Relaxed structures: Hg2SSe

A uniaxial stress strained Hg2SSe along [001]. Positive strain is tensile. The atoms and the rest of the lattice relaxed, so that the only stress is the imposed one.

Hg2SSe (P-4m2), -0.5% uniaxial strain along [001], relaxed in PBEsol (VASP):
{"group": "P-4m2", "cell": {"a": 4.262, "c": 5.991}, "sites": [["Hg", "2g", 0, 0.5, 0.2375], ["S", "1b", 0.5, 0.5, 0], ["Se", "1d", 0, 0, 0.5]]}

Hg2SSe (P-4m2), -0.5% uniaxial strain along [001], relaxed in r2SCAN (VASP):
{"group": "P-4m2", "cell": {"a": 4.297, "c": 6.038}, "sites": [["Hg", "2g", 0, 0.5, 0.2378], ["S", "1b", 0.5, 0.5, 0], ["Se", "1d", 0, 0, 0.5]]}

Hg2SSe (P-4m2), -0.5% uniaxial strain along [001], relaxed in PBE (SIESTA):
{"group": "P-4m2", "cell": {"a": 4.368, "c": 6.164}, "sites": [["Hg", "2g", 0, 0.5, 0.2362], ["S", "1b", 0.5, 0.5, 0], ["Se", "1d", 0, 0, 0.5]]}

Hg2SSe (P-4m2), +0.5% uniaxial strain along [001], relaxed in PBEsol (VASP):
{"group": "P-4m2", "cell": {"a": 4.244, "c": 6.051}, "sites": [["Hg", "2g", 0, 0.5, 0.2377], ["S", "1b", 0.5, 0.5, 0], ["Se", "1d", 0, 0, 0.5]]}

Hg2SSe (P-4m2), +0.5% uniaxial strain along [001], relaxed in r2SCAN (VASP):
{"group": "P-4m2", "cell": {"a": 4.278, "c": 6.099}, "sites": [["Hg", "2g", 0, 0.5, 0.238], ["S", "1b", 0.5, 0.5, 0], ["Se", "1d", 0, 0, 0.5]]}

Hg2SSe (P-4m2), +0.5% uniaxial strain along [001], relaxed in PBE (SIESTA):
{"group": "P-4m2", "cell": {"a": 4.349, "c": 6.226}, "sites": [["Hg", "2g", 0, 0.5, 0.2363], ["S", "1b", 0.5, 0.5, 0], ["Se", "1d", 0, 0, 0.5]]}

Hg2SSe (P-4m2), +1% uniaxial strain along [001], relaxed in PBEsol (VASP):
{"group": "P-4m2", "cell": {"a": 4.235, "c": 6.081}, "sites": [["Hg", "2g", 0, 0.5, 0.2377], ["S", "1b", 0.5, 0.5, 0], ["Se", "1d", 0, 0, 0.5]]}

Hg2SSe (P-4m2), +1% uniaxial strain along [001], relaxed in PBE (GPAW):
{"group": "P-4m2", "cell": {"a": 4.318, "c": 6.202}, "sites": [["Hg", "2g", 0, 0.5, 0.2384], ["S", "1b", 0.5, 0.5, 0], ["Se", "1d", 0, 0, 0.5]]}

Hg2SSe (P-4m2), +1% uniaxial strain along [001], relaxed in r2SCAN (VASP):
{"group": "P-4m2", "cell": {"a": 4.269, "c": 6.129}, "sites": [["Hg", "2g", 0, 0.5, 0.2381], ["S", "1b", 0.5, 0.5, 0], ["Se", "1d", 0, 0, 0.5]]}

Hg2SSe (P-4m2), +1% uniaxial strain along [001], other dimensions held, relaxed in PBEsol (VASP):
{"group": "P-4m2", "cell": {"a": 4.253, "c": 6.081}, "sites": [["Hg", "2g", 0, 0.5, 0.2378], ["S", "1b", 0.5, 0.5, 0], ["Se", "1d", 0, 0, 0.5]]}

Hg2SSe (P-4m2), +1% uniaxial strain along [001], other dimensions held, relaxed in r2SCAN (VASP):
{"group": "P-4m2", "cell": {"a": 4.288, "c": 6.129}, "sites": [["Hg", "2g", 0, 0.5, 0.2381], ["S", "1b", 0.5, 0.5, 0], ["Se", "1d", 0, 0, 0.5]]}

Hg2SSe (P-4m2), +1% uniaxial strain along [001], other dimensions held, relaxed in PBE (SIESTA):
{"group": "P-4m2", "cell": {"a": 4.359, "c": 6.257}, "sites": [["Hg", "2g", 0, 0.5, 0.2364], ["S", "1b", 0.5, 0.5, 0], ["Se", "1d", 0, 0, 0.5]]}
